Orthorhombic Nb3V2Ge from first principles

Nb3V2Ge was built from V5Ge (Cmmm) by replacing 60% of the V by Nb in an ordered pattern.

Method
Our DFT code relaxed the cell in r2SCAN, with our DFT code's soft PAW datasets, plane waves to 500 eV, Gaussian smearing of 0.1 eV. A copy was also relaxed with the hybrid HSE06 (our DFT code), PBEsol (our DFT code) and the machine-learned potential PET-MAD-S 1.6.

Computing times, on virtual CPUs of a shared AMD EPYC server
Method | k-points | One run
r2SCAN (our DFT code) | 9×9×11 | 89 s on 1 CPU
r2SCAN (VASP) | 9×9×11 | not given
PBEsol (our DFT code) | 9×9×11 | 47 s on 1 CPU
OFR2 (VASP) | 9×9×11 | not given
revTPSS (VASP) | 9×9×11 | not given
HSE06 (our DFT code) | 7×7×9 | 34 s on 6 CPUs
PET-MAD-S 1.6 | n/a | 1 s on 1 CPU
One run is the wall time to compute the 6-atom cell from scratch, at fixed geometry with those k-points, plus any analysis of its bands, orbitals and charges, which differs between methods.

HSE06 tends to make a metal's bands too wide and its moments too large, so a GGA is often nearer to measurement. The density of states is a broadened average over interpolated bands, and can be 20% or more from the value at the Fermi level itself.

Structure
The crystal is orthorhombic (Cmmm). Its primitive cell in POSCAR format:
Nb3V2Ge
1.0
2.1523 -6.5759 0
2.1523 6.5759 0
0 0 3.3695
Nb V Ge
3 2 1
Direct
0 0 0
0.6687 0.3313 0
0.3313 0.6687 0
0.8392 0.1608 0.5
0.1608 0.8392 0.5
0.5 0.5 0.5

Properties
Property | Method and value
Formation energy (eV/atom) | r2SCAN gives −0.153, HSE06 gives −0.221, PBEsol gives −0.140, PET-MAD-S 1.6 gives −0.166
Volume per atom (Å³) | r2SCAN gives 15.90, HSE06 gives 15.73, PBEsol gives 15.50, PET-MAD-S 1.6 gives 15.94
Bulk modulus (GPa) | HSE06 gives 191, PET-MAD-S 1.6 gives 156
Density of states within 0.4 eV of E_F (states/eV per atom) | r2SCAN gives 0.98, HSE06 gives 0.72, PBEsol gives 1.02

It has no band gap in r2SCAN, and the states at the Fermi level are mainly V d and Nb d. It has none in HSE06 either.

Stability
At 0 K, r2SCAN finds no imaginary vibration at the zone centre, though PBEsol finds almost no stiffness against one strain. Its r2SCAN energy of mixing from V5Ge and Nb5Ge in the Cmmm structure is +50 meV/atom.